Relaxed structures: TaWCSi

Biaxial strain was applied to TaWCSi in the (001) plane. Positive strain is tensile. Indices refer to the conventional cell of the ordered crystal (C2/m). The atoms and the rest of the lattice relaxed, so that the only stress is the imposed one.

TaWCSi (C2/m), relaxed in SCAN (VASP):
{"group": "C2/m", "cell": {"a": 11.19, "b": 3.07, "c": 6.261, "beta": 107.45}, "sites": [["C", "4i", 0.1082, 0, 0.8777], ["Si", "4i", 0.1638, 0.5, 0.3999], ["Ta", "2b", 0, 0.5, 0], ["Ta", "2c", 0, 0, 0.5], ["W", "4i", 0.2262, 0.5, 0.8172]]}

TaWCSi (C2/m), -1.2% biaxial strain in the (001) plane, relaxed in PBEsol (VASP):
{"group": "C2/m", "cell": {"a": 10.998, "b": 3.05, "c": 6.346, "beta": 107.95}, "sites": [["C", "4i", 0.1086, 0, 0.8775], ["Si", "4i", 0.1646, 0.5, 0.4], ["Ta", "2b", 0, 0.5, 0], ["Ta", "2c", 0, 0, 0.5], ["W", "4i", 0.2267, 0.5, 0.815]]}

TaWCSi (C2/m), -1.2% biaxial strain in the (001) plane, relaxed in SCAN (VASP):
{"group": "C2/m", "cell": {"a": 11.054, "b": 3.034, "c": 6.308, "beta": 107.41}, "sites": [["C", "4i", 0.1078, 0, 0.877], ["Si", "4i", 0.1639, 0.5, 0.4002], ["Ta", "2b", 0, 0.5, 0], ["Ta", "2c", 0, 0, 0.5], ["W", "4i", 0.2269, 0.5, 0.8166]]}

TaWCSi (C2/m), +1.2% biaxial strain in the (001) plane, relaxed in PBEsol (VASP):
{"group": "C2/m", "cell": {"a": 11.265, "b": 3.124, "c": 6.256, "beta": 108.03}, "sites": [["C", "4i", 0.1095, 0, 0.8792], ["Si", "4i", 0.1646, 0.5, 0.3993], ["Ta", "2b", 0, 0.5, 0], ["Ta", "2c", 0, 0, 0.5], ["W", "4i", 0.2252, 0.5, 0.8157]]}

TaWCSi (C2/m), +1.2% biaxial strain in the (001) plane, relaxed in SCAN (VASP):
{"group": "C2/m", "cell": {"a": 11.323, "b": 3.108, "c": 6.218, "beta": 107.5}, "sites": [["C", "4i", 0.1087, 0, 0.8784], ["Si", "4i", 0.1637, 0.5, 0.3995], ["Ta", "2b", 0, 0.5, 0], ["Ta", "2c", 0, 0, 0.5], ["W", "4i", 0.2256, 0.5, 0.8177]]}

TaWCSi (C2/m), +2.4% biaxial strain in the (001) plane, relaxed in PBEsol (VASP):
{"group": "C2/m", "cell": {"a": 11.398, "b": 3.161, "c": 6.217, "beta": 108.11}, "sites": [["C", "4i", 0.11, 0, 0.88], ["Si", "4i", 0.1646, 0.5, 0.3988], ["Ta", "2b", 0, 0.5, 0], ["Ta", "2c", 0, 0, 0.5], ["W", "4i", 0.2244, 0.5, 0.816]]}

TaWCSi (C2/m), +2.4% biaxial strain in the (001) plane, relaxed in SCAN (VASP):
{"group": "C2/m", "cell": {"a": 11.458, "b": 3.145, "c": 6.181, "beta": 107.63}, "sites": [["C", "4i", 0.1091, 0, 0.8792], ["Si", "4i", 0.1637, 0.5, 0.3989], ["Ta", "2b", 0, 0.5, 0], ["Ta", "2c", 0, 0, 0.5], ["W", "4i", 0.2248, 0.5, 0.8182]]}

TaWCSi (C2/m), +2.4% biaxial strain in the (001) plane, other dimensions held, relaxed in PBEsol (VASP):
{"group": "C2/m", "cell": {"a": 11.398, "b": 3.161, "c": 6.313, "beta": 108.37}, "sites": [["C", "4i", 0.1101, 0, 0.8801], ["Si", "4i", 0.1647, 0.5, 0.3996], ["Ta", "2b", 0, 0.5, 0], ["Ta", "2c", 0, 0, 0.5], ["W", "4i", 0.2243, 0.5, 0.8161]]}

TaWCSi (C2/m), +2.4% biaxial strain in the (001) plane, other dimensions held, relaxed in SCAN (VASP):
{"group": "C2/m", "cell": {"a": 11.457, "b": 3.145, "c": 6.275, "beta": 107.85}, "sites": [["C", "4i", 0.1092, 0, 0.8793], ["Si", "4i", 0.1639, 0.5, 0.3996], ["Ta", "2b", 0, 0.5, 0], ["Ta", "2c", 0, 0, 0.5], ["W", "4i", 0.2247, 0.5, 0.8183]]}
